Computed properties of Ru2RhNi2Al5 (R-3m)

The starting structure is that of RuAl (Pm-3m), with 2/5 of the Ru replaced by Ni and 1/5 of the Ru replaced by Rh in one ordered arrangement.

The geometry is from r2SCAN (VASP, 450 eV cutoff) under symmetry constraints. Values from PBEsol (VASP) and the machine-learned potential SevenNet-l3i5 follow a separate relaxation.

Computing times, on virtual CPUs of a shared Intel Xeon server
Method | k-points | One run
r2SCAN (VASP) | 9×9×9 | not given
r2SCAN (GPAW) | 9×9×9 | 16 min on 8 CPUs
PBEsol (VASP) | 9×9×9 | not given
r2SCAN-L (VASP) | 9×9×9 | not given
r2SCAN+rVV10 (VASP) | 9×9×9 | not given
SevenNet-l3i5 | n/a | under 1 s on 1 CPU
One run is the wall time to compute the 10-atom cell from scratch, at fixed geometry with those k-points, plus any analysis of its bands, orbitals and charges, which differs between methods.

The properties listed below are for a state with no moment on Ni. The density of states is a broadened average over interpolated bands, and can be 20% or more from the value at the Fermi level itself.

The crystal is trigonal, R-3m (No. 166, hexagonal axes), with a = 4.151 Å, c = 25.458 Å. Its sites are Al 6c (0, 0, 0.2004), 6c (0, 0, 0.3985), 3a (0, 0, 0); Ni 6c (0, 0, 0.2999); Ru 6c (0, 0, 0.0972); Rh 3b (0, 0, 1/2).

At 0 K, SevenNet-l3i5 finds no imaginary vibration in a supercell of 40 atoms.

Formation energy (eV/atom): r2SCAN gives −0.835, PBEsol gives −0.768, SevenNet-l3i5 gives −0.813
Volume per atom (Å³): r2SCAN gives 12.66, PBEsol gives 12.62, SevenNet-l3i5 gives 13.04
Bulk modulus (GPa): SevenNet-l3i5 gives 202
Density of states at E_F (states/eV per atom): r2SCAN gives 0.35, PBEsol gives 0.37

It has no band gap in r2SCAN, and the states at the Fermi level are mainly Ni d and Ru d.